Computed properties of InGa3AsBiSb2 (Fmm2)

This crystal was derived from InAl3PSb3 (Pmm2; itself made from AlSb by substitution) by replacing P by As, then replacing Al by Ga, then replacing 33.3% of the Sb by Bi in an ordered pattern.

Method
The geometry is from r2SCAN (VASP, 450 eV cutoff) under symmetry constraints. Values from PBEsol (GPAW) and the machine-learned potential PET-OMAD-S follow a separate relaxation.

Computing times, on virtual CPUs of a shared Intel Xeon server
Method | k-points | One run
r2SCAN (VASP) | 5×5×5 | not given
r2SCAN (GPAW) | 5×5×5 | 60 min on 8 CPUs
PBEsol (GPAW) | 5×5×5 | 6.9 min on 8 CPUs
PET-OMAD-S | n/a | under 1 s on 1 CPU
One run is the wall time to compute the 16-atom cell from scratch, at fixed geometry with those k-points, plus any analysis of its bands, orbitals and charges, which differs between methods.

The density of states is a broadened average over interpolated bands, and can be 20% or more from the value at the Fermi level itself.

Properties
Property | r2SCAN | PBEsol | PET-OMAD-S
Formation energy (eV/atom) | −0.187 | −0.084 | −0.075
Volume per atom (Å³) | 29.51 | 29.17 | 29.14
Bulk modulus (GPa) | n/a | n/a | 47
Density of states within 0.4 eV of E_F (states/eV per atom) | 0.06 | 0.09 | n/a

It has no band gap in r2SCAN.

Stability
At 0 K, PET-OMAD-S finds no imaginary vibration in a supercell of 64 atoms. Its r2SCAN energy of mixing from InGa3AsSb3 and InGa3AsBi3 in the Pmm2 structure is +3 meV/atom.

Structure
data_InGa3AsBiSb2
_symmetry_space_group_name_H-M 'Fmm2'
_symmetry_Int_Tables_number 42
_cell_length_a 8.713
_cell_length_b 8.731
_cell_length_c 24.825
_cell_angle_alpha 90
_cell_angle_beta 90
_cell_angle_gamma 90
loop_
_atom_site_label
_atom_site_fract_x
_atom_site_fract_y
_atom_site_fract_z
Ga1 0 0.2471 0.2555
Ga2 0 0.256 0.489
Ga3 0.2444 0 0.3819
As1 0.25 0.25 0.4353
In1 0.2483 0 0.1238
Sb1 0.25 0.25 0.1942
Bi1 0 0 0.5508
Sb2 0 0 0.0524
Sb3 0 0 0.3181
Bi2 0 0 0.8193